Relaxed structures: Ti6InBi

One point defect at a time was put into Ti6InBi: Bi-on-Ti antisite; In vacancy; He interstitial. The perfect cell has 32 atoms. Its lattice was held, and the atoms relaxed.

Ti6InBi (Pm-3), relaxed in r2SCAN+D3(BJ)-ATM:
{"group": "Pm-3", "cell": {"a": 5.239}, "sites": [["Bi", "1b", 0.5, 0.5, 0.5], ["In", "1a", 0, 0, 0], ["Ti", "6g", 0, 0.2465, 0.5]]}

A neutral Bi-on-Ti antisite in Ti6InBi (Pm-3), 32-atom cell, relaxed in r2SCAN:
{"group": "Imm2", "cell": {"a": 10.527, "b": 10.527, "c": 10.527}, "sites": [["Bi", "2b", 0, 0.5, 0.1304], ["Bi", "4d", 0, 0.234, 0.9905], ["Bi", "4d", 0, 0.2498, 0.5009], ["In", "4c", 0.2388, 0, 0.7558], ["In", "4c", 0.2489, 0, 0.2508], ["Ti", "2a", 0, 0, 0.1334], ["Ti", "2a", 0, 0, 0.3764], ["Ti", "2a", 0, 0, 0.6197], ["Ti", "2a", 0, 0, 0.869], ["Ti", "2b", 0, 0.5, 0.388], ["Ti", "2b", 0, 0.5, 0.6304], ["Ti", "2b", 0, 0.5, 0.8658], ["Ti", "8e", 0.1247, 0.2483, 0.25], ["Ti", "8e", 0.1301, 0.2538, 0.7499], ["Ti", "8e", 0.2469, 0.377, 0.4987], ["Ti", "8e", 0.2499, 0.3749, 0.9992]]}

A neutral Bi-on-Ti antisite in Ti6InBi (Pm-3), 32-atom cell, relaxed in PBEsol:
{"group": "Imm2", "cell": {"a": 10.425, "b": 10.425, "c": 10.425}, "sites": [["Bi", "2a", 0, 0, 0.1302], ["Bi", "4d", 0, 0.2508, 0.5011], ["Bi", "4d", 0, 0.2645, 0.9897], ["In", "4c", 0.2399, 0.5, 0.7564], ["In", "4c", 0.2485, 0.5, 0.2506], ["Ti", "2a", 0, 0, 0.3899], ["Ti", "2a", 0, 0, 0.6306], ["Ti", "2a", 0, 0, 0.8639], ["Ti", "2b", 0, 0.5, 0.1313], ["Ti", "2b", 0, 0.5, 0.3763], ["Ti", "2b", 0, 0.5, 0.6229], ["Ti", "2b", 0, 0.5, 0.8692], ["Ti", "8e", 0.1244, 0.252, 0.2497], ["Ti", "8e", 0.1311, 0.2468, 0.7492], ["Ti", "8e", 0.2474, 0.1234, 0.4994], ["Ti", "8e", 0.2496, 0.3755, 0.4992]]}

A neutral Bi-on-Ti antisite in Ti6InBi (Pm-3), 32-atom cell, relaxed in r2SCAN+D3(BJ)-ATM:
{"group": "Imm2", "cell": {"a": 10.479, "b": 10.479, "c": 10.479}, "sites": [["Bi", "2b", 0, 0.5, 0.1303], ["Bi", "4d", 0, 0.2342, 0.9903], ["Bi", "4d", 0, 0.2497, 0.501], ["In", "4c", 0.2392, 0, 0.7558], ["In", "4c", 0.2485, 0, 0.2509], ["Ti", "2a", 0, 0, 0.1331], ["Ti", "2a", 0, 0, 0.3768], ["Ti", "2a", 0, 0, 0.62], ["Ti", "2a", 0, 0, 0.8686], ["Ti", "2b", 0, 0.5, 0.3884], ["Ti", "2b", 0, 0.5, 0.6307], ["Ti", "2b", 0, 0.5, 0.8654], ["Ti", "8e", 0.1245, 0.2485, 0.2499], ["Ti", "8e", 0.1304, 0.2538, 0.7497], ["Ti", "8e", 0.247, 0.377, 0.4989], ["Ti", "8e", 0.2496, 0.3749, 0.9993]]}

A neutral In vacancy in Ti6InBi (Pm-3), 32-atom cell, relaxed in r2SCAN:
{"group": "Im-3", "cell": {"a": 10.527}, "sites": [["Bi", "8c", 0.25, 0.25, 0.25], ["In", "6b", 0, 0, 0.5], ["Ti", "24g", 0, 0.122, 0.2424], ["Ti", "24g", 0, 0.3758, 0.2502]]}

A neutral In vacancy in Ti6InBi (Pm-3), 32-atom cell, relaxed in PBEsol:
{"group": "Im-3", "cell": {"a": 10.425}, "sites": [["Bi", "8c", 0.25, 0.25, 0.25], ["In", "6b", 0, 0, 0.5], ["Ti", "24g", 0, 0.1215, 0.2433], ["Ti", "24g", 0, 0.3755, 0.2503]]}

A neutral In vacancy in Ti6InBi (Pm-3), 32-atom cell, relaxed in r2SCAN+D3(BJ)-ATM:
{"group": "Im-3", "cell": {"a": 10.479}, "sites": [["Bi", "8c", 0.25, 0.25, 0.25], ["In", "6b", 0, 0, 0.5], ["Ti", "24g", 0, 0.1217, 0.2419], ["Ti", "24g", 0, 0.3757, 0.2503]]}

A neutral He interstitial in Ti6InBi (Pm-3), 32-atom cell, relaxed in r2SCAN:
33
Lattice="5.2633 5.2633 5.2633 -5.2633 5.2633 -5.2633 -5.2633 -5.2633 5.2633" pbc="T T T"
Ti -4.107 5.263 -2.812
Ti -5.298 2.641 -1.339
He -2.672 5.263 -1.346
Ti -7.935 1.287 -0.014
Ti -2.672 1.27 -0.008
Ti -2.672 3.868 0.094
Ti -2.672 6.657 0.095
Ti -5.293 2.617 1.257
Ti -0.051 2.617 1.257
Ti -0.051 7.91 1.257
Ti -6.501 0 2.451
Bi -2.672 -2.621 2.643
Ti -3.977 0 2.562
Ti -1.367 0 2.562
Bi -2.672 2.622 2.643
Bi 2.591 2.632 2.613
Ti -3.995 5.264 2.575
Ti -1.349 5.264 2.575
Ti 1.253 5.263 2.561
Bi 2.591 7.894 2.613
Ti -5.31 -2.622 3.925
Ti -5.31 2.622 3.925
Ti -0.034 2.622 3.925
In -5.306 0 5.203
In -0.039 0 5.203
Ti -2.672 3.976 5.25
In -0.026 5.263 5.169
Ti -2.672 -1.3 5.251
Ti -2.672 1.301 5.251
Ti 2.591 3.993 5.255
Ti -0.03 2.647 6.521
Ti -1.334 0 7.825
In -0.055 0 10.433

A neutral He interstitial in Ti6InBi (Pm-3), 32-atom cell, relaxed in PBEsol:
33
Lattice="5.2125 5.2125 5.2125 -5.2125 5.2125 -5.2125 -5.2125 -5.2125 5.2125" pbc="T T T"
Ti -4.076 5.212 -2.772
Ti -5.246 2.615 -1.324
He -2.646 5.211 -1.337
Ti -7.859 1.271 -0.015
Ti -2.646 1.253 -0.014
Ti -2.646 3.827 0.082
Ti -2.646 6.598 0.083
Ti -5.243 2.591 1.243
Ti -0.049 2.591 1.243
Ti -0.05 7.834 1.243
Ti -6.429 -0.001 2.44
Ti -3.937 0.001 2.541
Ti -1.356 0.001 2.541
Ti 1.239 5.211 2.537
Bi -2.646 -2.599 2.615
Bi -2.646 2.601 2.615
Bi 2.566 2.603 2.586
Ti -3.957 5.214 2.551
Ti -1.336 5.214 2.551
Bi 2.566 7.82 2.586
Ti -5.259 -2.597 3.889
Ti -5.259 2.597 3.889
Ti -0.033 2.597 3.889
In -0.028 5.213 5.122
Ti -2.646 -1.287 5.201
In -5.258 0 5.156
In -0.035 0 5.156
Ti -2.646 1.287 5.2
Ti -2.646 3.942 5.198
Ti 2.566 3.96 5.197
Ti -0.031 2.621 6.455
Ti -1.319 -0.001 7.749
In -0.052 0 10.335

A neutral He interstitial in Ti6InBi (Pm-3), 32-atom cell, relaxed in r2SCAN+D3(BJ)-ATM:
33
Lattice="5.2393 5.2393 5.2393 -5.2393 5.2393 -5.2393 -5.2393 -5.2393 5.2393" pbc="T T T"
Ti -4.086 5.239 -2.796
Ti -5.274 2.628 -1.332
He -2.66 5.239 -1.34
Ti -7.899 1.28 -0.015
Ti -2.66 1.262 -0.01
Ti -2.66 3.851 0.09
Ti -2.66 6.628 0.091
Ti -5.27 2.606 1.251
Ti -0.05 2.606 1.251
Ti -0.05 7.873 1.251
Ti -6.473 0 2.444
Ti 1.246 5.239 2.549
Bi -2.66 -2.61 2.629
Ti -3.959 0 2.553
Ti -1.361 0 2.553
Bi -2.66 2.611 2.629
Bi 2.579 2.619 2.601
Ti -3.977 5.24 2.563
Ti -1.343 5.24 2.563
Bi 2.579 7.859 2.601
Ti -5.285 -2.611 3.907
Ti -5.285 2.611 3.907
Ti -0.035 2.611 3.907
In -0.026 5.239 5.147
Ti -2.66 -1.295 5.227
In -5.282 0 5.18
In -0.038 0 5.18
Ti -2.66 1.295 5.227
Ti -2.66 3.96 5.225
Ti 2.579 3.977 5.229
Ti -0.03 2.634 6.49
Ti -1.327 -0.001 7.788
In -0.055 0 10.386
